Rb2Li3NiO4 (Ibam)

The starting structure is that of Rb2Li3GaO4 (Ibam), with Ga replaced by Ni.

VASP relaxed the atoms and the lattice in PBE+U, with PBE PAW potentials (Li_sv, O, Ni_pv, Rb_sv), a 520 eV cutoff, Gaussian smearing of 0.05 eV, U = 6.2 eV on Ni d and 5×5×5 k-points along the computed cell's own vectors. r2SCAN was run once at that geometry, with no U, from the same starting spins. The spins are collinear and spin–orbit coupling is left out, so no moment has an orbital part. An atom's moment is the part within a sphere round it, so the atoms' moments needn't add up to the cell's. In a test, such moments on V to Ni lay typically 0.2 to 0.4 μB from measured ordered moments. In a test, a search of spin orders like the one below ended with antiparallel spins for three in four known antiferromagnets, and with parallel ones for seven in eight ferromagnets.

Computing times, on virtual CPUs of a shared server
Method | k-points | Work | Runs | Total CPU time
PBE+U (VASP) | 5×5×5 | 1 cell of 20 atoms, relaxed | 10 | 5 h
r2SCAN (VASP) | 5×5×5 | 1 cell of 20 atoms, fixed geometry | 1 | 1.9 h
A total includes any relaxation, mostly from another method's geometry, and further runs for band edges, spin states, other properties or references, whose cells and meshes can differ.

The PBE+U formation energy is against the pure elements, each relaxed by the same method but with no U on Ni. It includes the fitted corrections of Wang et al. (2021) that the Materials Project uses: −0.687 eV for each O and −2.541 eV for each Ni. In a test on known compounds, such values lay typically 0.05 eV per atom from measured enthalpies, and over 0.18 in one case of ten. It doesn't show whether the crystal is stable against other compounds.

The crystal is orthorhombic (Ibam). Its 20-atom cell in POSCAR format:
Rb2Li3NiO4
1.0
-2.4643 4.9043 5.7432
2.4643 -4.9043 5.7432
2.4643 4.9043 -5.7432
Li O Ni Rb
6 8 2 4
Direct
0.4925 0.25 0.2425
0.5075 0.75 0.7575
0.0075 0.25 0.7575
0.9925 0.75 0.2425
0.25 0.25 0
0.75 0.75 0
0.4487 0.5954 0.3848
0.5513 0.4046 0.6152
0.2107 0.0639 0.6152
0.2893 0.9046 0.8532
0.7893 0.9361 0.3848
0.7107 0.0954 0.1468
0.0513 0.4361 0.1468
0.9487 0.5639 0.8532
0.25 0.75 0.5
0.75 0.25 0.5
0.1274 0.239 0.3665
0.8726 0.761 0.6335
0.6274 0.261 0.8884
0.3726 0.739 0.1116

Spin moments in μB, in the same order of atoms:
PBE+U: 0.00 0.00 0.00 0.00 0.00 0.00 0.19 −0.19 0.19 0.19 −0.19 −0.19 0.19 −0.19 2.00 −2.00 0.00 0.00 0.00 0.00
r2SCAN: 0.00 0.00 0.00 0.00 0.00 0.00 0.23 −0.23 0.23 0.23 −0.23 −0.23 0.23 −0.23 1.85 −1.85 0.00 0.00 0.00 0.00

Net spin moment of the 20-atom cell: PBE+U gives 0.00 μB, r2SCAN gives 0.00 μB
Formation energy: PBE+U gives −1.674 eV/atom
Volume: PBE+U gives 13.88 Å³ per atom

In PBE+U the state given has antiparallel spins that cancel, and a gap at the computed k-points. Its spins started with sizes of 1 μB on Ni. The crystal was first relaxed from a start with parallel spins, and one other pattern of signs was then tried at that geometry. That lay 2 meV per atom of Ni below the first state, so it was relaxed in its turn and is the one given. The first had parallel spins, with a net moment of 6.00 μB for this cell. So small a difference leaves the true order open. The relaxation kept the symmetry of the atoms and their starting spins. Any distortions of under 0.02 Å were then averaged out.